Computed properties of ScAgNiSn (F-43m)

This crystal was derived from ScPtNiSn (F-43m) by replacing Pt by Ag.

The geometry is from r2SCAN (our DFT code, 500 eV cutoff) under symmetry constraints. Values from the hybrid HSE06 (our DFT code) follow a separate relaxation.

Computing times, on virtual CPUs of a shared AMD EPYC server
Method | k-points | One run
r2SCAN (our DFT code) | 10×10×10 | 27 s on 1 CPU
MS2 (GPAW) | 10×10×10 | not given
HSE06 (our DFT code) | 8×8×8 | 31 s on 4 CPUs
RPA@r2SCAN (VASP) | n/a | not given
PBEsol+DMFT (w2dynamics) | 16×16×16 | not given
One run is the wall time to compute the 4-atom cell from scratch, at fixed geometry with those k-points, plus any analysis of its bands, orbitals and charges, which differs between methods. The RPA's time for a cell covers about twenty starts of its program, on the primitive cell and several k-meshes, which count as one run. DMFT's k-points and times are for primitive cells, which can have fewer atoms, and one run covers its bands and all the iterations of its loop.

The properties listed below are for a state with no moment on Ni. The plasma energy is the unscreened one, from the bands' slopes on the Fermi surface, which was sampled on a fine grid of its own, and not on the k-mesh. It is not the plasmon's energy, which is shifted by transitions between bands. Among metals that have been measured, Drude fits to optical data mostly come within 10% of such values for simple and noble metals. They are up to about 40% lower for transition metals and their compounds, and lower still for strongly correlated ones. The resistivity is only the part that phonons cause in a perfect, ordered crystal, by the Boltzmann equation with harmonic phonons and no thermal expansion. ABINIT's is scaled to our DFT code's PBEsol plasma energy. In tests, half of 74 compounds measured 1.1 to 2 times r2SCAN's value, or 1.2 to 2.1 times PBEsol's, in part from their defects. A quarter measured more, carbides often several times as much, and a few about a third less than was computed. HSE06 tends to make a metal's bands too wide and its moments too large, so a GGA is often nearer to measurement.

data_ScAgNiSn
_symmetry_space_group_name_H-M 'F-43m'
_symmetry_Int_Tables_number 216
_cell_length_a 6.497
_cell_length_b 6.497
_cell_length_c 6.497
_cell_angle_alpha 90
_cell_angle_beta 90
_cell_angle_gamma 90
loop_
_atom_site_label
_atom_site_fract_x
_atom_site_fract_y
_atom_site_fract_z
Sc1 0 0 0
Ni1 0.25 0.25 0.25
Sn1 0 0 0.5
Ag1 0.25 0.25 0.75

Property | Method and value
Formation energy (eV/atom) | r2SCAN gives −0.356, HSE06 gives −0.426
Volume per atom (Å³) | r2SCAN gives 17.14, HSE06 gives 17.20
Resistivity from phonons at 300 K (mean over directions), in μΩ cm | r2SCAN gives 40.0
Drude plasma energy (mean over directions), in eV | r2SCAN gives 3.66

It has no band gap in r2SCAN, and the states at the Fermi level are mainly Sc d and Ni d. It has none in HSE06 either. Dynamical mean-field theory (PBEsol+DMFT in w2dynamics; U = 8.5 eV and J = 0.93 eV on Ni d) describes the paramagnet at 600 K. Such results depend on U and J. The paramagnet is a Fermi liquid. It has a mass enhancement of 1.2 and no large unscreened d moment.

At 0 K, r2SCAN finds no imaginary vibration in a supercell of 256 atoms. The RPA's numerical error is about 5 meV per atom in a crystal with a clear gap and 15 in one without, or at times three times that, so it doesn't resolve smaller differences. Its formation energies count from magnetic elements whose own energies can be 0.1 to 0.2 eV per atom off. In RPA@r2SCAN (VASP), at the r2SCAN geometry, this crystal's formation energy from the elements is −0.397 eV/atom.